Relaxed structures: Mo3S4

A uniaxial stress strained Mo3S4 along [1-100]. Positive strain is tensile. The atoms and the rest of the lattice relaxed, so that the only stress is the imposed one.

Mo3S4 (R-3), relaxed in BEEF-vdW (VASP):
{"group": "R-3", "cell": {"a": 9.286, "c": 10.999}, "sites": [["Mo", "18f", 0.0154, 0.1755, 0.3898], ["S", "6c", 0, 0, 0.2207], ["S", "18f", 0.0177, 0.3798, 0.2482]]}

Mo3S4 (R-3), -0.75% uniaxial strain along [1-100], relaxed in r2SCAN (VASP):
{"group": "P-1", "cell": {"a": 6.451, "b": 6.463, "c": 6.465, "alpha": 91.46, "beta": 90.71, "gamma": 90.81}, "sites": [["Mo", "2i", 0.2146, 0.5507, 0.4048], ["Mo", "2i", 0.4041, 0.2143, 0.5502], ["Mo", "2i", 0.4487, 0.597, 0.7855], ["S", "2i", 0.13, 0.3937, 0.7348], ["S", "2i", 0.2225, 0.2204, 0.2217], ["S", "2i", 0.2646, 0.8703, 0.6094], ["S", "2i", 0.3926, 0.7343, 0.1323]]}

Mo3S4 (R-3), -0.75% uniaxial strain along [1-100], relaxed in PBEsol (VASP):
{"group": "P-1", "cell": {"a": 6.378, "b": 6.388, "c": 6.396, "alpha": 91.29, "beta": 90.58, "gamma": 90.62}, "sites": [["Mo", "2i", 0.2112, 0.5522, 0.4071], ["Mo", "2i", 0.4063, 0.2108, 0.5518], ["Mo", "2i", 0.4471, 0.5949, 0.7896], ["S", "2i", 0.1305, 0.3898, 0.7373], ["S", "2i", 0.2228, 0.2205, 0.2218], ["S", "2i", 0.2623, 0.8697, 0.6136], ["S", "2i", 0.3883, 0.7368, 0.1331]]}

Mo3S4 (R-3), -0.75% uniaxial strain along [1-100], relaxed in BEEF-vdW (VASP):
{"group": "P-1", "cell": {"a": 6.479, "b": 6.493, "c": 6.496, "alpha": 91.5, "beta": 90.79, "gamma": 90.83}, "sites": [["Mo", "2i", 0.2145, 0.5505, 0.4064], ["Mo", "2i", 0.4055, 0.214, 0.5501], ["Mo", "2i", 0.449, 0.5954, 0.7861], ["S", "2i", 0.1306, 0.3912, 0.7353], ["S", "2i", 0.2225, 0.2204, 0.2217], ["S", "2i", 0.2643, 0.8696, 0.6119], ["S", "2i", 0.3899, 0.7347, 0.133]]}

Mo3S4 (R-3), -1.5% uniaxial strain along [1-100], relaxed in r2SCAN (VASP):
{"group": "P-1", "cell": {"a": 6.436, "b": 6.457, "c": 6.469, "alpha": 91.71, "beta": 90.24, "gamma": 90.38}, "sites": [["Mo", "2i", 0.2147, 0.5512, 0.4059], ["Mo", "2i", 0.4044, 0.2145, 0.5504], ["Mo", "2i", 0.4475, 0.5979, 0.7861], ["S", "2i", 0.1289, 0.3956, 0.736], ["S", "2i", 0.2245, 0.22, 0.2225], ["S", "2i", 0.2631, 0.8717, 0.6111], ["S", "2i", 0.3925, 0.7346, 0.1337]]}

Mo3S4 (R-3), -1.5% uniaxial strain along [1-100], relaxed in PBEsol (VASP):
{"group": "P-1", "cell": {"a": 6.365, "b": 6.383, "c": 6.399, "alpha": 91.58, "beta": 90.07, "gamma": 90.21}, "sites": [["Mo", "2i", 0.2114, 0.5527, 0.4082], ["Mo", "2i", 0.4066, 0.211, 0.5518], ["Mo", "2i", 0.4459, 0.5958, 0.79], ["S", "2i", 0.1292, 0.3918, 0.7385], ["S", "2i", 0.2247, 0.2199, 0.2226], ["S", "2i", 0.2607, 0.8712, 0.6155], ["S", "2i", 0.3887, 0.7373, 0.1346]]}

Mo3S4 (R-3), -1.5% uniaxial strain along [1-100], relaxed in BEEF-vdW (VASP):
{"group": "P-1", "cell": {"a": 6.463, "b": 6.493, "c": 6.496, "alpha": 91.78, "beta": 90.3, "gamma": 90.44}, "sites": [["Mo", "2i", 0.2148, 0.551, 0.4078], ["Mo", "2i", 0.4058, 0.2135, 0.5503], ["Mo", "2i", 0.4478, 0.5961, 0.7862], ["S", "2i", 0.1294, 0.3926, 0.7364], ["S", "2i", 0.2243, 0.22, 0.2229], ["S", "2i", 0.2628, 0.8709, 0.6138], ["S", "2i", 0.3904, 0.7351, 0.1343]]}

Mo3S4 (R-3), -2.25% uniaxial strain along [1-100], relaxed in r2SCAN (VASP):
{"group": "P-1", "cell": {"a": 6.422, "b": 6.454, "c": 6.471, "alpha": 87.99, "beta": 89.73, "gamma": 90.0}, "sites": [["Mo", "2i", 0.2147, 0.4483, 0.4073], ["Mo", "2i", 0.4051, 0.7857, 0.5504], ["Mo", "2i", 0.4461, 0.4014, 0.7865], ["S", "2i", 0.1276, 0.603, 0.7371], ["S", "2i", 0.2264, 0.7803, 0.2236], ["S", "2i", 0.2613, 0.1268, 0.6133], ["S", "2i", 0.3928, 0.265, 0.1351]]}

Mo3S4 (R-3), -2.25% uniaxial strain along [1-100], relaxed in PBEsol (VASP):
{"group": "P-1", "cell": {"a": 6.351, "b": 6.379, "c": 6.402, "alpha": 91.87, "beta": 90.46, "gamma": 90.15}, "sites": [["Mo", "2i", 0.2116, 0.4466, 0.5906], ["Mo", "2i", 0.4068, 0.7889, 0.4482], ["Mo", "2i", 0.4447, 0.4033, 0.2097], ["S", "2i", 0.1278, 0.6061, 0.2603], ["S", "2i", 0.2265, 0.7806, 0.7764], ["S", "2i", 0.2592, 0.1273, 0.3824], ["S", "2i", 0.3892, 0.262, 0.8639]]}

Mo3S4 (R-3), -2.25% uniaxial strain along [1-100], relaxed in BEEF-vdW (VASP):
{"group": "P-1", "cell": {"a": 6.444, "b": 6.494, "c": 6.5, "alpha": 87.9, "beta": 89.8, "gamma": 89.89}, "sites": [["Mo", "2i", 0.2154, 0.4485, 0.4093], ["Mo", "2i", 0.406, 0.7869, 0.5505], ["Mo", "2i", 0.4466, 0.4031, 0.7863], ["S", "2i", 0.1278, 0.606, 0.7375], ["S", "2i", 0.226, 0.7807, 0.2243], ["S", "2i", 0.2614, 0.1278, 0.616], ["S", "2i", 0.3911, 0.2648, 0.1357]]}

Mo3S4 (R-3), -2.25% uniaxial strain along [1-100], other dimensions held, relaxed in r2SCAN (VASP):
{"group": "P-1", "cell": {"a": 6.367, "b": 6.441, "c": 6.441, "alpha": 91.66, "beta": 90.36, "gamma": 90.36}, "sites": [["Mo", "2i", 0.2145, 0.4071, 0.5508], ["Mo", "2i", 0.4045, 0.5504, 0.2125], ["Mo", "2i", 0.4475, 0.7874, 0.5977], ["S", "2i", 0.1285, 0.7384, 0.393], ["S", "2i", 0.2219, 0.2217, 0.2187], ["S", "2i", 0.2603, 0.6131, 0.8714], ["S", "2i", 0.391, 0.1335, 0.7363]]}

Mo3S4 (R-3), -2.25% uniaxial strain along [1-100], other dimensions held, relaxed in PBEsol (VASP):
{"group": "P-1", "cell": {"a": 6.296, "b": 6.369, "c": 6.369, "alpha": 91.5, "beta": 90.19, "gamma": 90.19}, "sites": [["Mo", "2i", 0.2114, 0.4092, 0.5521], ["Mo", "2i", 0.4065, 0.5517, 0.2091], ["Mo", "2i", 0.4461, 0.7911, 0.5957], ["S", "2i", 0.1289, 0.7413, 0.3894], ["S", "2i", 0.2215, 0.2216, 0.2188], ["S", "2i", 0.2575, 0.6171, 0.8709], ["S", "2i", 0.3875, 0.1343, 0.7393]]}

Mo3S4 (R-3), -2.25% uniaxial strain along [1-100], other dimensions held, relaxed in BEEF-vdW (VASP):
{"group": "P-1", "cell": {"a": 6.396, "b": 6.47, "c": 6.47, "alpha": 91.71, "beta": 90.4, "gamma": 90.4}, "sites": [["Mo", "2i", 0.2147, 0.4087, 0.5506], ["Mo", "2i", 0.406, 0.5502, 0.2116], ["Mo", "2i", 0.4476, 0.7877, 0.5962], ["S", "2i", 0.1289, 0.7388, 0.3903], ["S", "2i", 0.2219, 0.222, 0.2185], ["S", "2i", 0.2598, 0.6155, 0.8707], ["S", "2i", 0.3893, 0.1341, 0.7369]]}
